Relaxed structures: NaMgSb

Biaxial strain was applied to NaMgSb in the (001) plane. Positive strain is tensile. The atoms and the rest of the lattice relaxed, so that the only stress is the imposed one.

NaMgSb (P4/nmm), -1.2% biaxial strain in the (001) plane, relaxed in PBE (VASP):
{"group": "P4/nmm", "origin": 2, "cell": {"a": 4.602, "c": 7.75}, "sites": [["Mg", "2a", 0.25, 0.75, 0], ["Na", "2c", 0.25, 0.25, 0.3571], ["Sb", "2c", 0.25, 0.25, 0.7713]]}

NaMgSb (P4/nmm), -2.4% biaxial strain in the (001) plane, relaxed in PBE (VASP):
{"group": "P4/nmm", "origin": 2, "cell": {"a": 4.546, "c": 7.803}, "sites": [["Mg", "2a", 0.25, 0.75, 0], ["Na", "2c", 0.25, 0.25, 0.3578], ["Sb", "2c", 0.25, 0.25, 0.7703]]}

NaMgSb (P4/nmm), -3.6% biaxial strain in the (001) plane, relaxed in PBE (VASP):
{"group": "P4/nmm", "origin": 2, "cell": {"a": 4.49, "c": 7.855}, "sites": [["Mg", "2a", 0.25, 0.75, 0], ["Na", "2c", 0.25, 0.25, 0.3584], ["Sb", "2c", 0.25, 0.25, 0.7694]]}

NaMgSb (P4/nmm), -3.6% biaxial strain in the (001) plane, other dimensions held, relaxed in PBE (VASP):
{"group": "P4/nmm", "origin": 2, "cell": {"a": 4.49, "c": 7.696}, "sites": [["Mg", "2a", 0.25, 0.75, 0], ["Na", "2c", 0.25, 0.25, 0.3571], ["Sb", "2c", 0.25, 0.25, 0.767]]}
